Tetragonal MnCu3N from first principles

This crystal was modelled from MnFe3N (P4/mmm; itself made from Fe4N by substitution) by replacing Fe by Cu.

The geometry is from PBEsol (VASP, 520 eV cutoff) under symmetry constraints. Single-point runs followed with r2SCAN (VASP). Values from the machine-learned potential SevenNet-l3i5 follow a separate relaxation.

Computing times, on virtual CPUs of a shared server
Method | k-points | One run
PBEsol (VASP) | 9×9×10 | 3.2 min on 1 CPU
r2SCAN (VASP) | 9×9×10 | 3.5 min on 6 CPUs
SevenNet-l3i5 | n/a | under 1 s on 1 CPU
One run is the wall time to compute the 5-atom cell from scratch, at fixed geometry with those k-points, plus any analysis of its bands, orbitals and charges, which differs between methods.

The density of states is a broadened average over interpolated bands, and can be 20% or more from the value at the Fermi level itself. The formation energy's elemental references include antiferromagnetic fcc Mn. Bulk MnCu3N was computed with parallel spins. At its relaxed geometry under PBEsol, the lower of two antiparallel starts ends about 130 meV per magnetic atom lower, so the moment, gap and stability given are not the ground state's.

data_MnCu3N
_symmetry_space_group_name_H-M 'P4/mmm'
_symmetry_Int_Tables_number 123
_cell_length_a 3.807
_cell_length_b 3.807
_cell_length_c 3.81
_cell_angle_alpha 90
_cell_angle_beta 90
_cell_angle_gamma 90
loop_
_atom_site_label
_atom_site_fract_x
_atom_site_fract_y
_atom_site_fract_z
N1 0.5 0.5 0.5
Mn1 0.5 0.5 0
Cu1 0 0.5 0.5
Cu2 0 0 0

Formation energy (eV/atom): PBEsol gives 0.083, SevenNet-l3i5 gives 0.052
Spin moment per atom (μB): PBEsol gives 0.59, r2SCAN gives 0.66
Volume per atom (Å³): PBEsol gives 11.04, SevenNet-l3i5 gives 11.45
Bulk modulus (GPa): SevenNet-l3i5 gives 185
Density of states at E_F (states/eV per atom): PBEsol gives 0.45, r2SCAN gives 0.28

It has no band gap in PBEsol, and the states at the Fermi level are mainly Mn d and Cu d. In GPAW, PBEsol gives a formation energy of 0.133 eV/atom.

At 0 K, SevenNet-l3i5 finds it unstable, with imaginary vibration at the zone centre (down to 65i cm⁻¹). In PBEsol it is unstable against its elements.